Relaxed structures: LiVSe2

Biaxial strain was applied to LiVSe2 in the (0001) plane. Positive strain is tensile. Indices refer to the conventional cell of the ordered crystal (R3m). The atoms and the rest of the lattice relaxed, so that the only stress is the imposed one.

LiVSe2 (R3m), relaxed in PBEsol (our DFT code):
{"group": "R3m", "cell": {"a": 3.362, "c": 20.05}, "sites": [["Li", "3a", 0, 0, 0.9997], ["Se", "3a", 0, 0, 0.4259], ["Se", "3a", 0, 0, 0.5802], ["V", "3a", 0, 0, 0.8367]]}

LiVSe2 (R3m), relaxed in LDA (VASP):
{"group": "R3m", "cell": {"a": 3.335, "c": 19.805}, "sites": [["Li", "3a", 0, 0, 0.9997], ["Se", "3a", 0, 0, 0.4253], ["Se", "3a", 0, 0, 0.5808], ["V", "3a", 0, 0, 0.8367]]}

LiVSe2 (R3m), -0.75% biaxial strain in the (0001) plane, relaxed in HSE06 (our DFT code):
{"group": "R3m", "cell": {"a": 3.35, "c": 20.199}, "sites": [["Li", "3a", 0, 0, 0.9995], ["Se", "3a", 0, 0, 0.4266], ["Se", "3a", 0, 0, 0.5797], ["V", "3a", 0, 0, 0.8367]]}

LiVSe2 (R3m), -0.75% biaxial strain in the (0001) plane, relaxed in PBEsol (our DFT code):
{"group": "R3m", "cell": {"a": 3.337, "c": 20.142}, "sites": [["Li", "3a", 0, 0, 0.0003], ["Se", "3a", 0, 0, 0.4198], ["Se", "3a", 0, 0, 0.5741], ["V", "3a", 0, 0, 0.1633]]}

LiVSe2 (R3m), -0.75% biaxial strain in the (0001) plane, relaxed in r2SCAN (our DFT code):
{"group": "R3m", "cell": {"a": 3.394, "c": 20.173}, "sites": [["Li", "3a", 0, 0, 0], ["Se", "3a", 0, 0, 0.4199], ["Se", "3a", 0, 0, 0.5742], ["V", "3a", 0, 0, 0.1634]]}

LiVSe2 (R3m), -0.75% biaxial strain in the (0001) plane, relaxed in LDA (VASP):
{"group": "R3m", "cell": {"a": 3.31, "c": 19.902}, "sites": [["Li", "3a", 0, 0, 0.0004], ["Se", "3a", 0, 0, 0.4193], ["Se", "3a", 0, 0, 0.5746], ["V", "3a", 0, 0, 0.1633]]}

LiVSe2 (R3m), +0.75% biaxial strain in the (0001) plane, relaxed in HSE06 (our DFT code):
{"group": "R3m", "cell": {"a": 3.401, "c": 20.045}, "sites": [["Li", "3a", 0, 0, 0.9995], ["Se", "3a", 0, 0, 0.4265], ["Se", "3a", 0, 0, 0.5797], ["V", "3a", 0, 0, 0.8367]]}

LiVSe2 (R3m), +0.75% biaxial strain in the (0001) plane, relaxed in PBEsol (our DFT code):
{"group": "R3m", "cell": {"a": 3.388, "c": 19.961}, "sites": [["Li", "3a", 0, 0, 0.0002], ["Se", "3a", 0, 0, 0.4198], ["Se", "3a", 0, 0, 0.5742], ["V", "3a", 0, 0, 0.1633]]}

LiVSe2 (R3m), +0.75% biaxial strain in the (0001) plane, relaxed in r2SCAN (our DFT code):
{"group": "R3m", "cell": {"a": 3.445, "c": 20.022}, "sites": [["Li", "3a", 0, 0, 0.0001], ["Se", "3a", 0, 0, 0.4257], ["Se", "3a", 0, 0, 0.5801], ["V", "3a", 0, 0, 0.8365]]}

LiVSe2 (R3m), +0.75% biaxial strain in the (0001) plane, relaxed in LDA (VASP):
{"group": "R3m", "cell": {"a": 3.36, "c": 19.712}, "sites": [["Li", "3a", 0, 0, 0.9997], ["Se", "3a", 0, 0, 0.4252], ["Se", "3a", 0, 0, 0.5808], ["V", "3a", 0, 0, 0.8367]]}

LiVSe2 (R3m), +1.5% biaxial strain in the (0001) plane, relaxed in HSE06 (our DFT code):
{"group": "R3m", "cell": {"a": 3.426, "c": 19.971}, "sites": [["Li", "3a", 0, 0, 0.0004], ["Se", "3a", 0, 0, 0.4202], ["Se", "3a", 0, 0, 0.5736], ["V", "3a", 0, 0, 0.1633]]}

LiVSe2 (R3m), +1.5% biaxial strain in the (0001) plane, relaxed in PBEsol (our DFT code):
{"group": "R3m", "cell": {"a": 3.413, "c": 19.872}, "sites": [["Li", "3a", 0, 0, 0.9998], ["Se", "3a", 0, 0, 0.4257], ["Se", "3a", 0, 0, 0.5803], ["V", "3a", 0, 0, 0.8367]]}

LiVSe2 (R3m), +1.5% biaxial strain in the (0001) plane, relaxed in r2SCAN (our DFT code):
{"group": "R3m", "cell": {"a": 3.471, "c": 19.949}, "sites": [["Li", "3a", 0, 0, 0.0001], ["Se", "3a", 0, 0, 0.4257], ["Se", "3a", 0, 0, 0.5802], ["V", "3a", 0, 0, 0.8365]]}

LiVSe2 (R3m), +1.5% biaxial strain in the (0001) plane, relaxed in LDA (VASP):
{"group": "R3m", "cell": {"a": 3.385, "c": 19.619}, "sites": [["Li", "3a", 0, 0, 0.0002], ["Se", "3a", 0, 0, 0.4191], ["Se", "3a", 0, 0, 0.5749], ["V", "3a", 0, 0, 0.1633]]}

LiVSe2 (R3m), +1.5% biaxial strain in the (0001) plane, other dimensions held, relaxed in HSE06 (our DFT code):
{"group": "R3m", "cell": {"a": 3.426, "c": 20.12}, "sites": [["Li", "3a", 0, 0, 0.0006], ["Se", "3a", 0, 0, 0.4206], ["Se", "3a", 0, 0, 0.5731], ["V", "3a", 0, 0, 0.1632]]}

LiVSe2 (R3m), +1.5% biaxial strain in the (0001) plane, other dimensions held, relaxed in PBEsol (our DFT code):
{"group": "R3m", "cell": {"a": 3.413, "c": 20.05}, "sites": [["Li", "3a", 0, 0, 0.9997], ["Se", "3a", 0, 0, 0.4263], ["Se", "3a", 0, 0, 0.5798], ["V", "3a", 0, 0, 0.8367]]}

LiVSe2 (R3m), +1.5% biaxial strain in the (0001) plane, other dimensions held, relaxed in r2SCAN (our DFT code):
{"group": "R3m", "cell": {"a": 3.471, "c": 20.098}, "sites": [["Li", "3a", 0, 0, 0], ["Se", "3a", 0, 0, 0.4261], ["Se", "3a", 0, 0, 0.5798], ["V", "3a", 0, 0, 0.8366]]}

LiVSe2 (R3m), +1.5% biaxial strain in the (0001) plane, other dimensions held, relaxed in LDA (VASP):
{"group": "R3m", "cell": {"a": 3.385, "c": 19.807}, "sites": [["Li", "3a", 0, 0, 0.0004], ["Se", "3a", 0, 0, 0.4196], ["Se", "3a", 0, 0, 0.5742], ["V", "3a", 0, 0, 0.1632]]}
